Relaxed structures: Ta4Nb4Mo

In Ta4Nb4Mo, every Ta atom was replaced by V, Zr or Hf. Each began in the structure of Ta4Nb4Mo, and the atoms and the lattice relaxed within its symmetry.

Ta4Nb4Mo (I4/mmm), relaxed in PBEsol (VASP):
{"group": "I4/mmm", "cell": {"a": 9.791, "c": 3.244}, "sites": [["Mo", "2a", 0, 0, 0], ["Nb", "8i", 0, 0.3346, 0], ["Ta", "8h", 0.1625, 0.1625, 0.5]]}

V4Nb4Mo (I4/mmm), relaxed in PBEsol (VASP):
{"group": "I4/mmm", "cell": {"a": 9.368, "c": 3.123}, "sites": [["Mo", "2a", 0, 0, 0], ["Nb", "8i", 0, 0.3244, 0], ["V", "8h", 0.1635, 0.1635, 0.5]]}

Zr4Nb4Mo (I4/mmm), relaxed in PBEsol (VASP):
{"group": "I4/mmm", "cell": {"a": 10.184, "c": 3.313}, "sites": [["Mo", "2a", 0, 0, 0], ["Nb", "8i", 0, 0.3455, 0], ["Zr", "8h", 0.1588, 0.1588, 0.5]]}

Hf4Nb4Mo (I4/mmm), relaxed in PBEsol (VASP):
{"group": "I4/mmm", "cell": {"a": 10.111, "c": 3.307}, "sites": [["Hf", "8h", 0.1578, 0.1578, 0.5], ["Mo", "2a", 0, 0, 0], ["Nb", "8i", 0, 0.3442, 0]]}

Hf4Nb4Mo (I4/mmm), held on the lattice of Ta4Nb4Mo, relaxed in r2SCAN (VASP):
{"group": "I4/mmm", "cell": {"a": 9.874, "c": 3.271}, "sites": [["Hf", "8h", 0.1588, 0.1588, 0.5], ["Mo", "2a", 0, 0, 0], ["Nb", "8i", 0, 0.3427, 0]]}

Hf4Nb4Mo (I4/mmm), held on the lattice of Ta4Nb4Mo, relaxed in PBEsol (VASP):
{"group": "I4/mmm", "cell": {"a": 9.791, "c": 3.244}, "sites": [["Hf", "8h", 0.1595, 0.1595, 0.5], ["Mo", "2a", 0, 0, 0], ["Nb", "8i", 0, 0.342, 0]]}
